Relaxed structures: MnFeCo2As2

In MnFeCo2As2, a fraction x of the Mn atoms was replaced by Ta. Every composition used one cell of 12 atoms with 2 of these sites, and the atoms and the lattice relaxed.

MnFeCo2As2 (Pmc21), spin-polarized, relaxed in r2SCAN (VASP):
{"group": "Pmc2_1", "cell": {"a": 3.669, "b": 6.826, "c": 6.176}, "sites": [["As", "2a", 0, 0.3777, 0.7698], ["As", "2b", 0.5, 0.1284, 0.2326], ["Co", "2a", 0, 0.3107, 0.1388], ["Co", "2b", 0.5, 0.1893, 0.8581], ["Fe", "2b", 0.5, 0.4248, 0.4781], ["Mn", "2a", 0, 0.0771, 0.5226]]}

TaMnFe2Co4As4 (Pm), spin-polarized, relaxed in PBEsol (VASP):
{"group": "Pm", "cell": {"a": 6.009, "b": 3.638, "c": 6.864, "beta": 90.2}, "sites": [["As", "1a", 0.2638, 0, 0.869], ["As", "1a", 0.7713, 0, 0.6405], ["As", "1b", 0.2253, 0.5, 0.377], ["As", "1b", 0.7469, 0.5, 0.1149], ["Co", "1a", 0.1418, 0, 0.5607], ["Co", "1a", 0.6381, 0, 0.9424], ["Co", "1b", 0.3553, 0.5, 0.0593], ["Co", "1b", 0.8528, 0.5, 0.4393], ["Fe", "1b", 0.4692, 0.5, 0.668], ["Fe", "1b", 0.9727, 0.5, 0.8313], ["Mn", "1a", 0.0322, 0, 0.1674], ["Ta", "1a", 0.5307, 0, 0.3302]]}

TaFeCo2As2 (Pmc21), spin-polarized, relaxed in PBEsol (VASP):
{"group": "Pmc2_1", "cell": {"a": 3.647, "b": 6.92, "c": 6.129}, "sites": [["As", "2a", 0, 0.3908, 0.7746], ["As", "2b", 0.5, 0.1355, 0.2304], ["Co", "2a", 0, 0.3101, 0.1373], ["Co", "2b", 0.5, 0.1887, 0.8518], ["Fe", "2b", 0.5, 0.4134, 0.4751], ["Ta", "2a", 0, 0.0836, 0.5307]]}
